Relaxed structures: MgZnSiO4

In MgZnSiO4, a fraction x of the Si atoms was replaced by Ge. Every composition used one cell of 14 atoms with 2 of these sites, and the atoms and the lattice relaxed.

MgZnSiO4 (Cm), relaxed in WC (SIESTA):
{"group": "Cm", "cell": {"a": 10.122, "b": 6.01, "c": 6.821, "beta": 131.39}, "sites": [["Mg", "2a", 0.2691, 0, 0.414], ["Mg", "2a", 0.491, 0.5, 0.5263], ["O", "2a", 0.0207, 0, 0.2532], ["O", "2a", 0.0406, 0.5, 0.2536], ["O", "2a", 0.3846, 0.5, 0.6891], ["O", "2a", 0.4365, 0, 0.8051], ["O", "4b", 0.1472, 0.2788, 0.6809], ["O", "4b", 0.2565, 0.2795, 0.2147], ["Si", "2a", 0.125, 0.5, 0.093], ["Si", "2a", 0.1928, 0.5, 0.5929], ["Zn", "4b", 0.3662, 0.2582, 0.0408]]}

Mg2Zn2SiGeO8 (Cm), relaxed in r2SCAN (VASP):
{"group": "Cm", "cell": {"a": 10.309, "b": 6.015, "c": 6.899, "beta": 131.61}, "sites": [["Ge", "2a", 0.3769, 0, 0.8384], ["Mg", "2a", 0.0012, 0, 0.5404], ["Mg", "2a", 0.2416, 0.5, 0.8835], ["O", "2a", 0.0763, 0.5, 0.935], ["O", "2a", 0.1242, 0, 0.9172], ["O", "2a", 0.4617, 0, 0.1808], ["O", "2a", 0.4813, 0.5, 0.2163], ["O", "4b", 0.2364, 0.2329, 0.694], ["O", "4b", 0.3441, 0.2203, 0.3764], ["Si", "2a", 0.3053, 0, 0.2045], ["Zn", "4b", 0.1352, 0.2452, 0.3216]]}

MgZnGeO4 (Cm), relaxed in PBEsol (VASP):
{"group": "Cm", "cell": {"a": 10.269, "b": 6.143, "c": 7.333, "beta": 133.98}, "sites": [["Ge", "2a", 0.2815, 0, 0.1739], ["Ge", "2a", 0.3939, 0, 0.8608], ["Mg", "2a", 0.2506, 0.5, 0.8798], ["Mg", "2a", 0.4963, 0.5, 0.5236], ["O", "2a", 0.0761, 0.5, 0.9037], ["O", "2a", 0.0829, 0, 0.8655], ["O", "2a", 0.475, 0, 0.1841], ["O", "2a", 0.489, 0.5, 0.2293], ["O", "4b", 0.2413, 0.2267, 0.7098], ["O", "4b", 0.3348, 0.2287, 0.363], ["Zn", "4b", 0.1512, 0.2435, 0.3668]]}

MgZnGeO4 (Cm), relaxed in WC (SIESTA):
{"group": "Cm", "cell": {"a": 10.3, "b": 6.171, "c": 7.229, "beta": 133.17}, "sites": [["Ge", "2a", 0.2854, 0, 0.1802], ["Ge", "2a", 0.3909, 0, 0.8445], ["Mg", "2a", 0.0002, 0, 0.5285], ["Mg", "2a", 0.2486, 0.5, 0.8738], ["O", "2a", 0.0814, 0, 0.8753], ["O", "2a", 0.0951, 0.5, 0.9442], ["O", "2a", 0.4712, 0, 0.1772], ["O", "2a", 0.4857, 0.5, 0.2223], ["O", "4b", 0.2361, 0.2248, 0.6983], ["O", "4b", 0.3443, 0.2236, 0.3843], ["Zn", "4b", 0.1403, 0.2463, 0.3443]]}
